Relaxed structures: GaAl3P3Sb

The amount of As in GaAl3P3Sb was varied, by putting it in place of one P atom in cells of 32 and 16 atoms. In each cell the atoms and the lattice relaxed.

GaAl3P3Sb (R3m), relaxed in B3LYP (our DFT code):
{"group": "R3m", "cell": {"a": 8.065, "c": 9.857}, "sites": [["Al", "9b", 0.0177, 0.5088, 0.4963], ["Ga", "3a", 0, 0, 0.5102], ["P", "9b", 0.1672, 0.3344, 0.5842], ["Sb", "3a", 0, 0, 0.2481]]}

As substituting for P in GaAl3P3Sb (R3m), 8.33% As, relaxed in HSE06 (our DFT code):
32
Lattice="0.0015 0.0009 9.7901 -8.0028 4.6185 -3.2642 -0.0017 -9.2398 -3.2642" pbc="T T T"
P -2 -8.073 -4.058
Sb -8.001 -4.619 -4.103
P -4.013 -4.637 -4.075
P -6.022 -1.157 -4.075
P -7.991 2.304 -4.058
Al -2.113 -8.016 -1.662
Al -3.993 -4.748 -1.672
Al -6.108 -1.084 -1.672
Al -7.999 2.178 -1.662
Ga -7.951 -4.591 -1.542
Ga -0.011 -4.619 -1.526
Ga -4.006 2.3 -1.526
P -5.985 -5.774 -0.809
P -2.002 -5.775 -0.809
P -7.993 -2.296 -0.809
Sb -4.007 -2.313 -0.826
P -6.002 1.154 -0.809
Al -6.111 -5.707 1.595
Al -1.889 -5.717 1.586
Al -7.998 -2.439 1.595
Al -5.895 1.223 1.586
Ga -4.008 -2.314 1.736
Sb -4.004 -6.921 2.434
P -2.003 -3.475 2.438
Sb -7.995 -0.007 2.434
P -4.011 0.003 2.438
P -6.003 -3.466 2.454
Al -2.117 -3.462 4.831
Al -4.056 -0.102 4.831
Al -5.893 -3.402 4.851
As -2.002 -1.156 5.72
Al -1.882 -1.086 8.188

As substituting for P in GaAl3P3Sb (R3m), 8.33% As, relaxed in PBEsol (our DFT code):
32
Lattice="0.0014 0.0008 9.7693 -7.9851 4.608 -3.2572 -0.0019 -9.2193 -3.2572" pbc="T T T"
Sb -7.984 -4.61 -4.097
P -4.005 -4.633 -4.066
P -6.015 -1.152 -4.066
P -2.002 -8.05 -4.048
P -7.972 2.292 -4.048
Al -2.114 -7.996 -1.657
Al -3.984 -4.743 -1.668
Al -6.099 -1.079 -1.668
Al -7.981 2.168 -1.657
Ga -7.933 -4.58 -1.541
Ga -0.012 -4.609 -1.525
Ga -3.997 2.294 -1.525
P -5.977 -5.758 -0.806
P -1.992 -5.759 -0.807
P -7.975 -2.298 -0.806
Sb -3.998 -2.308 -0.828
P -5.983 1.154 -0.807
Al -6.102 -5.692 1.592
Al -1.88 -5.702 1.584
Al -7.98 -2.438 1.592
Al -5.878 1.223 1.584
Ga -4 -2.309 1.729
Sb -3.994 -6.905 2.427
P -5.984 -3.455 2.449
P -2.005 -3.464 2.432
Sb -7.977 -0.007 2.427
P -4.002 -0.005 2.432
Al -2.117 -3.452 4.821
Al -5.876 -3.392 4.841
Al -4.048 -0.107 4.821
As -1.993 -1.151 5.71
Al -1.873 -1.081 8.174

As substituting for P in GaAl3P3Sb (R3m), 8.33% As, relaxed in r2SCAN (our DFT code):
32
Lattice="0.0015 0.0009 9.791 -8.0039 4.6189 -3.2645 -0.0019 -9.241 -3.2645" pbc="T T T"
P -2.003 -8.073 -4.059
Sb -8.003 -4.62 -4.103
P -4.013 -4.639 -4.075
P -6.024 -1.156 -4.075
P -7.993 2.302 -4.059
Al -2.115 -8.017 -1.662
Al -3.994 -4.75 -1.672
Al -6.11 -1.084 -1.672
Al -8 2.177 -1.662
Ga -7.954 -4.592 -1.543
Ga -0.011 -4.62 -1.527
Ga -4.007 2.301 -1.527
P -5.989 -5.773 -0.809
P -2 -5.774 -0.809
P -7.994 -2.3 -0.809
Sb -4.007 -2.314 -0.826
P -6.001 1.155 -0.809
Al -6.113 -5.707 1.595
Al -1.888 -5.717 1.587
Al -7.999 -2.44 1.595
Al -5.895 1.223 1.587
Ga -4.009 -2.314 1.734
Sb -4.004 -6.922 2.434
P -2.006 -3.474 2.439
Sb -7.997 -0.007 2.434
P -4.011 0 2.439
P -6.001 -3.465 2.454
Al -2.118 -3.46 4.832
Al -4.055 -0.104 4.832
Al -5.893 -3.402 4.851
As -2 -1.155 5.721
Al -1.881 -1.086 8.187

As substituting for P in GaAl3P3Sb (R3m), 8.33% As, relaxed in B3LYP (our DFT code):
32
Lattice="0.0017 0.001 9.8859 -8.086 4.6667 -3.2963 -0.0015 -9.336 -3.2963" pbc="T T T"
P -2.013 -8.163 -4.098
Sb -8.084 -4.667 -4.142
P -4.053 -4.674 -4.115
P -6.075 -1.173 -4.115
P -8.076 2.338 -4.098
Al -2.128 -8.103 -1.679
Al -4.035 -4.79 -1.688
Al -6.166 -1.099 -1.688
Al -8.082 2.208 -1.679
Ga -8.035 -4.639 -1.557
Ga -0.011 -4.668 -1.542
Ga -4.048 2.325 -1.542
P -6.039 -5.838 -0.817
P -2.031 -5.84 -0.817
P -8.076 -2.311 -0.817
Sb -4.048 -2.337 -0.833
P -6.073 1.161 -0.817
Al -6.168 -5.769 1.61
Al -1.914 -5.78 1.601
Al -8.08 -2.457 1.61
Al -5.962 1.232 1.601
Ga -4.049 -2.338 1.752
Sb -4.046 -6.993 2.457
P -6.073 -3.506 2.478
P -2.014 -3.516 2.463
Sb -8.079 -0.007 2.457
P -4.053 0.014 2.463
Al -2.132 -3.5 4.878
Al -5.96 -3.441 4.898
Al -4.097 -0.096 4.878
As -2.03 -1.172 5.776
Al -1.907 -1.101 8.267

As substituting for P in GaAl3P3Sb (R3m), 16.7% As, relaxed in HSE06 (our DFT code):
16
Lattice="4.0125 -2.3132 6.5434 -4.0099 -2.3151 6.5411 -0.003 -4.6315 -6.5434" pbc="T T T"
Sb -0.002 -4.631 -4.104
Ga 0.032 -4.611 -1.541
As -2.01 -5.79 -0.808
P 2.002 -5.789 -0.81
P -0.003 -2.316 -0.81
Al -1.892 -5.722 1.647
Al 1.898 -5.721 1.598
Al 0.004 -2.441 1.598
P 0.003 -6.947 2.457
P -2.005 -3.468 2.457
P 2.006 -3.472 2.46
Al -0.041 -7.053 4.85
Al -2.119 -3.453 4.85
Al 2.116 -3.408 4.866
Sb 0.004 -4.628 5.71
Ga -0.002 -4.631 8.28

As substituting for P in GaAl3P3Sb (R3m), 16.7% As, relaxed in PBEsol (our DFT code):
16
Lattice="4.0035 -2.3079 6.5294 -4.0014 -2.3102 6.5273 -0.0031 -4.6211 -6.5294" pbc="T T T"
Sb -0.003 -4.621 -4.097
Ga 0.031 -4.601 -1.539
As -2.003 -5.776 -0.804
P 1.992 -5.773 -0.808
P -0.003 -2.318 -0.808
Al -1.883 -5.707 1.647
Al 1.889 -5.706 1.595
Al 0.004 -2.44 1.595
P 0.005 -6.938 2.452
P -2.006 -3.456 2.452
P 2.007 -3.46 2.455
Al -0.042 -7.042 4.841
Al -2.119 -3.444 4.841
Al 2.117 -3.397 4.856
Sb 0.004 -4.617 5.695
Ga -0.002 -4.621 8.26

As substituting for P in GaAl3P3Sb (R3m), 16.7% As, relaxed in r2SCAN (our DFT code):
16
Lattice="4.0129 -2.3131 6.5434 -4.0102 -2.3153 6.541 -0.0033 -4.6318 -6.5434" pbc="T T T"
Sb -0.003 -4.632 -4.103
Ga 0.031 -4.612 -1.542
As -2.009 -5.79 -0.808
P 2 -5.787 -0.811
P -0.002 -2.319 -0.811
Al -1.892 -5.722 1.645
Al 1.897 -5.721 1.598
Al 0.003 -2.442 1.598
P 0.003 -6.949 2.458
P -2.007 -3.468 2.458
P 2.008 -3.471 2.46
Al -0.039 -7.055 4.851
Al -2.12 -3.452 4.851
Al 2.118 -3.407 4.866
Sb 0.004 -4.628 5.71
Ga -0.002 -4.631 8.279

As substituting for P in GaAl3P3Sb (R3m), 16.7% As, relaxed in LDA (GPAW):
16
Lattice="3.9793 -2.2942 6.4836 -3.9764 -2.2958 6.4812 -0.0028 -4.5933 -6.4836" pbc="T T T"
Sb -0.002 -4.593 -4.071
Ga 0.027 -4.576 -1.536
As -1.994 -5.743 -0.797
P 1.985 -5.741 -0.801
P -0.003 -2.298 -0.801
Al -1.873 -5.673 1.636
Al 1.881 -5.672 1.585
Al 0.004 -2.423 1.585
P 0.005 -6.89 2.437
P -1.987 -3.438 2.437
P 1.99 -3.443 2.439
Al -0.04 -6.997 4.809
Al -2.103 -3.424 4.809
Al 2.102 -3.378 4.824
Sb 0.005 -4.589 5.653
Ga -0.001 -4.592 8.194

As substituting for P in GaAl3P3Sb (R3m), 16.7% As, relaxed in B3LYP (our DFT code):
16
Lattice="4.0548 -2.3367 6.6054 -4.0507 -2.3387 6.6021 -0.0038 -4.6799 -6.6054" pbc="T T T"
Sb -0.003 -4.679 -4.147
Ga 0.031 -4.66 -1.561
As -2.037 -5.854 -0.816
P 2.03 -5.852 -0.818
P -0.001 -2.333 -0.818
Al 1.921 -5.783 1.615
Al 0.004 -2.461 1.615
Al -1.915 -5.784 1.662
P 0.002 -7.009 2.483
P -2.018 -3.51 2.483
P 2.019 -3.512 2.485
Al -0.04 -7.121 4.898
Al -2.136 -3.49 4.898
Al 2.135 -3.445 4.914
Sb 0.003 -4.676 5.759
Ga -0.001 -4.678 8.354
